Relaxed structures from a DFT study of Sn on Ge's site in GeO2 (P42/mnm); neutral

They can include metastable forms, forms that only their symmetry keeps from distorting, and reference structures, such as a clean host or a free molecule. Many lattices were held, and may come from another functional.

A supercell with the defect (23 Ge, 48 O and 1 Sn atoms), relaxed in r2SCAN:
72
Lattice="-8.8416 0 0 0 -8.8416 0 -4.4208 -4.4208 8.6625" pbc="T T T"
O -3.046 -7.505 0
O -7.421 -7.421 0
O -1.336 -5.796 0
O -5.746 -5.746 0
Ge -4.421 -4.421 0
Ge 0 -4.421 0
O -3.096 -3.096 0
O -7.505 -3.046 0
O -1.42 -1.42 0
O -5.796 -1.336 0
Ge -4.421 0 0
Sn 0 0 0
O -5.27 -7.974 1.446
O -7.974 -5.27 1.445
O -3.561 -5.28 1.442
O -5.28 -3.561 1.442
O -0.867 -3.571 1.446
O -3.571 -0.867 1.446
Ge -6.602 -6.602 1.454
Ge -2.223 -6.619 1.46
Ge -6.619 -2.223 1.46
Ge -2.239 -2.239 1.454
O -0.893 -7.948 1.559
O -7.949 -0.893 1.559
O -10.203 -10.203 2.89
O -5.752 -10.205 2.898
Ge -8.842 -8.842 2.938
Ge -4.421 -8.842 2.891
O -7.48 -7.48 2.89
O -3.089 -7.478 2.898
O -10.205 -5.752 2.898
O -5.763 -5.763 2.893
Ge -8.842 -4.421 2.891
Ge -4.421 -4.421 2.878
O -7.478 -3.089 2.898
O -3.078 -3.078 2.893
O -3.56 -9.702 4.331
O -5.282 -7.981 4.331
Ge -6.631 -6.631 4.331
Ge -2.21 -6.631 4.331
O -7.981 -5.281 4.331
O -3.561 -5.281 4.311
O -9.702 -3.56 4.331
O -5.281 -3.561 4.311
Ge -6.631 -2.21 4.331
Ge -2.21 -2.21 4.331
O -7.981 -9.702 4.352
O -9.702 -7.982 4.352
Ge -4.421 -4.421 5.725
O -10.184 -10.184 5.77
O -5.784 -10.173 5.764
Ge -8.841 -8.842 5.785
Ge -4.421 -8.842 5.771
O -7.499 -7.499 5.77
O -3.057 -7.51 5.764
O -10.173 -5.784 5.764
O -5.782 -5.782 5.773
Ge -8.841 -4.421 5.771
O -7.51 -3.057 5.764
O -3.059 -3.059 5.773
O -5.314 -12.37 7.103
O -12.369 -5.314 7.103
O -9.691 -12.395 7.217
Ge -11.023 -11.023 7.208
Ge -6.643 -11.04 7.203
O -12.395 -9.691 7.217
O -7.982 -9.701 7.221
O -9.701 -7.982 7.221
O -5.288 -7.992 7.217
Ge -6.66 -6.66 7.208
Ge -11.04 -6.644 7.203
O -7.992 -5.288 7.217

A supercell with the defect (63 Ge, 128 O and 1 Sn atoms), relaxed in r2SCAN:
192
Lattice="-8.8416 -8.8416 0 8.8416 -8.8416 0 0 -8.8416 11.55" pbc="T T T"
O -1.338 -14.637 0
Ge 0.002 -13.265 0
O -3.071 -11.913 0
O 1.353 -11.913 0
O -5.795 -10.179 0
O -1.353 -10.194 0
O 3.071 -10.194 0
Ge -4.424 -8.839 0
Ge 0 -8.842 0
Ge 4.424 -8.844 0
O -3.071 -7.489 0
O 1.353 -7.489 0
O 5.795 -7.504 0
O -7.421 -7.421 0
O -1.353 -5.77 0
O 3.071 -5.77 0
O -5.747 -5.747 0
Ge -4.421 -4.421 0
Ge -0.002 -4.418 0
Ge 4.421 -4.421 0
O -3.094 -3.095 0
O 1.338 -3.046 0
O -1.421 -1.42 0
Sn 0 0 0
O -3.565 -14.119 1.443
O -5.277 -12.406 1.443
O -0.862 -12.407 1.441
Ge -2.211 -11.053 1.442
Ge 2.213 -11.054 1.444
O -3.566 -9.704 1.441
O 0.86 -9.701 1.44
O -0.86 -7.982 1.44
O 3.566 -7.979 1.441
Ge -2.212 -6.629 1.444
Ge 2.211 -6.63 1.442
O 0.862 -5.276 1.441
O -0.863 -3.566 1.45
Ge -2.224 -15.46 1.462
Ge 2.239 -15.444 1.458
O 0.863 -14.117 1.45
O 3.561 -12.402 1.451
Ge -6.618 -11.065 1.462
Ge 6.602 -11.081 1.457
O 5.275 -9.705 1.45
O -5.275 -7.978 1.45
O -3.561 -5.281 1.451
O -0.893 -16.79 1.564
O -7.949 -9.735 1.564
Ge 0 -17.683 2.947
O -3.094 -16.314 2.904
O 1.36 -16.324 2.896
O -1.37 -14.589 2.904
O 3.076 -14.607 2.901
Ge -4.421 -13.262 2.894
Ge -0.003 -13.26 2.891
Ge 4.421 -13.263 2.891
O -7.472 -11.936 2.904
O -3.071 -11.912 2.886
O 1.35 -11.91 2.886
O 5.765 -11.918 2.901
O -5.748 -10.211 2.904
O -1.353 -10.194 2.882
O 3.068 -10.191 2.886
O 7.482 -10.201 2.896
Ge -4.418 -8.844 2.891
Ge 0 -8.842 2.877
Ge 4.418 -8.839 2.891
O -3.068 -7.492 2.886
O 1.353 -7.489 2.883
O -1.35 -5.773 2.886
O 3.071 -5.771 2.887
Ge 0.003 -4.424 2.891
O 3.562 -16.826 4.333
Ge -2.216 -15.467 4.341
Ge 2.207 -15.476 4.339
O -3.565 -14.118 4.338
O 0.857 -14.121 4.333
O 5.28 -14.122 4.332
O -5.277 -12.406 4.338
O -0.856 -12.397 4.333
O 3.562 -12.403 4.332
O 7.985 -12.403 4.333
Ge -6.626 -11.057 4.341
Ge -2.211 -11.052 4.329
Ge 2.212 -11.053 4.327
Ge 6.634 -11.049 4.339
O -3.556 -9.698 4.333
O 0.86 -9.702 4.318
O 5.28 -9.699 4.333
O -0.86 -7.982 4.318
O 3.556 -7.985 4.333
Ge -2.211 -6.63 4.327
Ge 2.211 -6.631 4.329
O 0.856 -5.286 4.334
O 0.862 -18.546 4.365
O -0.862 -16.821 4.364
Ge 0 -8.841 5.749
O -1.351 -19.034 5.783
Ge 0 -17.683 5.801
O -3.072 -16.329 5.781
O 1.351 -16.333 5.783
O -5.773 -14.614 5.774
O -1.354 -14.611 5.781
O 3.068 -14.615 5.776
Ge -4.421 -13.262 5.779
Ge 0 -13.262 5.775
Ge 4.421 -13.263 5.771
O -7.488 -11.914 5.781
O -3.068 -11.91 5.774
O 1.354 -11.914 5.769
O 5.773 -11.91 5.776
O -5.769 -10.195 5.781
O -1.351 -10.192 5.767
O 3.072 -10.196 5.769
Ge -4.421 -8.842 5.775
Ge 4.421 -8.842 5.775
O -3.072 -7.488 5.769
O 1.351 -7.491 5.767
O -1.354 -5.769 5.769
Ge 0 -4.421 5.775
O -0.856 -21.239 7.216
Ge -2.211 -19.894 7.221
Ge 2.211 -19.895 7.223
O -3.556 -18.54 7.217
O 0.859 -18.543 7.232
O -5.28 -16.826 7.217
O -0.86 -16.823 7.232
O 3.556 -16.827 7.217
Ge -6.634 -15.476 7.211
Ge -2.211 -15.472 7.223
Ge 2.211 -15.473 7.221
Ge 6.626 -15.468 7.209
O -7.985 -14.121 7.217
O -3.562 -14.122 7.218
O 0.856 -14.128 7.217
O 5.277 -14.119 7.212
O -5.28 -12.403 7.218
O -0.857 -12.403 7.217
O 3.565 -12.406 7.212
Ge 2.216 -11.057 7.209
Ge -2.207 -11.049 7.211
O -3.562 -9.699 7.217
O 0.862 -9.704 7.186
O -0.862 -7.979 7.185
O 5.748 -16.314 8.646
O -5.765 -14.606 8.649
O 7.472 -14.589 8.646
O -3.076 -11.918 8.649
O 1.37 -11.936 8.646
O 3.094 -10.211 8.646
Ge 0 -8.842 8.603
Ge -0.003 -22.101 8.659
O -3.071 -20.754 8.663
O 1.35 -20.752 8.664
O -1.353 -19.036 8.667
O 3.068 -19.033 8.664
Ge -4.418 -17.686 8.659
Ge 0 -17.683 8.673
Ge 4.418 -17.68 8.659
O -7.482 -16.324 8.654
O -3.068 -16.333 8.664
O 1.353 -16.331 8.668
O -1.35 -14.615 8.664
O 3.071 -14.612 8.664
Ge -4.421 -13.262 8.659
Ge 0.003 -13.265 8.659
Ge 4.421 -13.262 8.655
O -1.36 -10.201 8.654
O 7.948 -16.79 9.986
O 0.893 -9.735 9.987
O 0.863 -22.958 10.1
O -0.862 -21.249 10.109
O 3.561 -21.244 10.099
Ge -2.211 -19.894 10.108
Ge 2.212 -19.896 10.106
O -3.566 -18.545 10.109
O 0.86 -18.543 10.11
O 5.275 -18.546 10.1
O -5.275 -16.82 10.1
O -0.86 -16.823 10.11
O 3.566 -16.821 10.109
Ge -2.213 -15.471 10.107
Ge 2.211 -15.472 10.108
Ge 6.618 -15.46 10.088
Ge -6.602 -15.444 10.093
O -3.561 -14.123 10.099
O 0.862 -14.117 10.109
O 5.277 -14.119 10.107
O -0.863 -12.408 10.1
O 3.565 -12.406 10.107
Ge -2.239 -11.081 10.092
Ge 2.224 -11.065 10.088

A supercell with the defect (23 Ge, 48 O and 1 Sn atoms), relaxed in HSE06:
72
Lattice="-8.834 0 0 0 -8.834 0 -4.417 -4.417 8.6365" pbc="T T T"
O -3.042 -7.497 0
O -7.415 -7.415 0
O -1.337 -5.792 0
O -5.742 -5.742 0
Ge -4.417 -4.417 0
Ge 0 -4.417 0
O -3.092 -3.092 0
O -7.497 -3.042 0
O -1.419 -1.419 0
O -5.792 -1.337 0
Ge -4.417 0 0
Sn 0 0 0
O -5.265 -7.969 1.441
Ge -6.597 -6.597 1.45
O -7.969 -5.265 1.441
O -3.559 -5.275 1.438
O -5.275 -3.559 1.438
O -0.865 -3.569 1.441
Ge -2.237 -2.237 1.45
O -3.569 -0.865 1.441
Ge -2.221 -6.613 1.455
Ge -6.614 -2.22 1.455
O -0.89 -7.943 1.553
O -7.943 -0.89 1.553
O -10.196 -10.196 2.881
O -5.749 -10.197 2.89
Ge -8.834 -8.834 2.929
Ge -4.417 -8.834 2.883
O -7.472 -7.472 2.881
O -3.085 -7.471 2.89
O -5.759 -5.759 2.884
O -10.197 -5.749 2.89
Ge -8.834 -4.417 2.883
Ge -4.417 -4.417 2.869
O -7.471 -3.084 2.89
O -3.075 -3.074 2.884
O -7.976 -9.692 4.339
O -3.558 -9.693 4.318
O -9.692 -7.976 4.339
O -5.276 -7.975 4.318
Ge -6.625 -6.626 4.318
Ge -2.209 -6.626 4.318
O -7.975 -5.276 4.318
O -3.559 -5.275 4.298
O -9.693 -3.558 4.318
O -5.275 -3.559 4.298
Ge -6.626 -2.209 4.318
Ge -2.208 -2.209 4.318
O -5.78 -10.166 5.747
O -3.054 -7.502 5.747
O -10.167 -5.78 5.747
Ge -4.417 -4.417 5.707
O -7.502 -3.054 5.747
O -10.176 -10.177 5.753
Ge -8.834 -8.834 5.768
Ge -4.417 -8.834 5.754
O -7.492 -7.492 5.753
O -5.779 -5.779 5.755
Ge -8.834 -4.417 5.754
O -3.055 -3.055 5.755
O -5.308 -12.36 7.083
O -12.361 -5.308 7.083
O -9.682 -12.386 7.196
Ge -11.014 -11.014 7.187
Ge -6.638 -11.031 7.181
O -12.386 -9.682 7.195
O -7.976 -9.692 7.199
O -9.692 -7.976 7.199
O -5.282 -7.986 7.196
Ge -6.654 -6.654 7.187
Ge -11.031 -6.638 7.181
O -7.986 -5.282 7.195

A supercell with the defect (23 Ge, 48 O and 1 Sn atoms), relaxed in PBEsol:
72
Lattice="-8.8986 0 0 0 -8.8986 0 -4.4493 -4.4493 8.7285" pbc="T T T"
O -3.063 -7.553 0
O -7.471 -7.471 0
O -5.786 -5.786 0
O -1.345 -5.836 0
Ge -4.449 -4.449 0
Ge 0 -4.449 0
O -7.553 -3.063 0
O -3.113 -3.113 0
O -1.428 -1.428 0
O -5.836 -1.345 0
Ge -4.449 0 0
Sn 0 0 0
O -5.303 -8.027 1.456
Ge -2.237 -6.662 1.47
Ge -6.646 -6.646 1.465
O -8.027 -5.303 1.457
O -3.586 -5.313 1.453
O -5.313 -3.586 1.453
O -0.871 -3.595 1.456
Ge -2.253 -2.253 1.465
Ge -6.662 -2.236 1.47
O -3.595 -0.871 1.457
O -0.895 -8.003 1.566
O -8.003 -0.895 1.566
O -10.27 -10.27 2.912
O -5.791 -10.273 2.92
Ge -4.449 -8.899 2.913
O -7.527 -7.527 2.912
O -3.107 -7.525 2.92
O -10.273 -5.791 2.92
O -5.802 -5.802 2.915
Ge -8.899 -4.449 2.913
Ge -4.449 -4.449 2.9
O -7.525 -3.107 2.92
O -3.097 -3.097 2.915
Ge -8.899 -8.899 2.959
O -3.585 -5.313 4.344
O -5.314 -3.585 4.344
O -8.034 -9.763 4.384
O -3.585 -9.764 4.364
O -9.763 -8.035 4.384
O -5.314 -8.034 4.364
Ge -6.674 -6.674 4.364
Ge -2.225 -6.674 4.364
O -8.034 -5.314 4.364
O -9.763 -3.584 4.364
Ge -6.674 -2.225 4.364
Ge -2.225 -2.225 4.364
O -10.251 -10.251 5.813
O -5.823 -10.241 5.809
Ge -8.899 -8.899 5.829
Ge -4.449 -8.899 5.815
O -3.075 -7.557 5.809
O -7.546 -7.546 5.813
O -10.241 -5.823 5.808
O -5.821 -5.821 5.817
Ge -8.898 -4.449 5.815
Ge -4.449 -4.449 5.77
O -7.556 -3.075 5.809
O -3.078 -3.078 5.817
O -5.345 -12.453 7.162
O -12.453 -5.345 7.163
O -9.752 -12.476 7.272
Ge -11.095 -11.095 7.264
Ge -6.686 -11.111 7.259
O -12.477 -9.753 7.272
O -8.035 -9.762 7.276
O -9.762 -8.035 7.276
O -5.321 -8.045 7.272
Ge -11.111 -6.686 7.258
Ge -6.702 -6.702 7.264
O -8.045 -5.321 7.272
